MgGd2Pt9 (R3m)

The starting structure is that of MgLa2Ni9 (R3m), with La replaced by Gd, and Ni replaced by Pt.

VASP relaxed the atoms and the lattice in PBE+U, with PBE PAW potentials (Mg, Gd, Pt), a 520 eV cutoff, Gaussian smearing of 0.1 eV, U = 6 eV on Gd f and 6×6×6 k-points along the computed cell's own vectors. The spins are collinear and spin–orbit coupling is left out, so no moment has an orbital part. An atom's moment is the part within a sphere round it, so the atoms' moments needn't add up to the cell's. In a test, a search of spin orders like the one below ended with antiparallel spins for three in four known antiferromagnets, and with parallel ones for seven in eight ferromagnets.

Computing times, on virtual CPUs of a shared Intel Xeon server
Method | k-points | Work | Runs | Total CPU time
PBE+U (VASP) | 6×6×6 | 1 cell of 12 atoms, relaxed | 7 | 21 h
A total includes any relaxation, mostly from another method's geometry, and further runs for band edges, spin states, other properties or references, whose cells and meshes can differ.

The PBE+U formation energy is against the pure elements, each relaxed by the same method, and has no fitted corrections. In a test on known compounds, such values lay typically 0.05 eV per atom from measured enthalpies, and over 0.18 in one case of ten. It doesn't show whether the crystal is stable against other compounds.

The crystal is trigonal, R3m (No. 160, hexagonal axes), with a = 5.376 Å, c = 26.529 Å. These and the sites are of the conventional cell, and the computed one has 12 atoms.

Element | Site | Position | Spin moment in PBE+U (μB)
Mg | 3a | 0, 0, 0.1395 | 0.00
Gd | 3a | 0, 0, 0.0095 | 6.89
Gd | 3a | 0, 0, 0.8559 | 6.89
Pt | 3a | 0, 0, 0.6661 | −0.04
Pt | 3a | 0, 0, 0.3323 | −0.03
Pt | 9b | 0.1641, 0.3282, 0.2474 | −0.02
Pt | 9b | 0.5017, 0.0034, 0.0851 | −0.02
Pt | 3a | 0, 0, 0.4993 | −0.02

Property | Method and value
Net spin moment of the 12-atom cell | PBE+U gives 14.16 μB
Formation energy | PBE+U gives −0.778 eV/atom
Volume | PBE+U gives 18.45 Å³ per atom

In PBE+U the state given has parallel spins, and no gap or one of under 0.1 eV. Its spins started with sizes of 7 μB on Gd. The crystal was first relaxed from a start with parallel spins, and two other patterns of signs were then tried at that geometry. The first state is the one given. The nearest other had antiparallel spins that cancel, and lay within 1 meV per atom of Gd of it, above or below. So small a difference leaves the true order open. The relaxation kept the symmetry of the atoms and their starting spins. Any distortions of under 0.02 Å were then averaged out.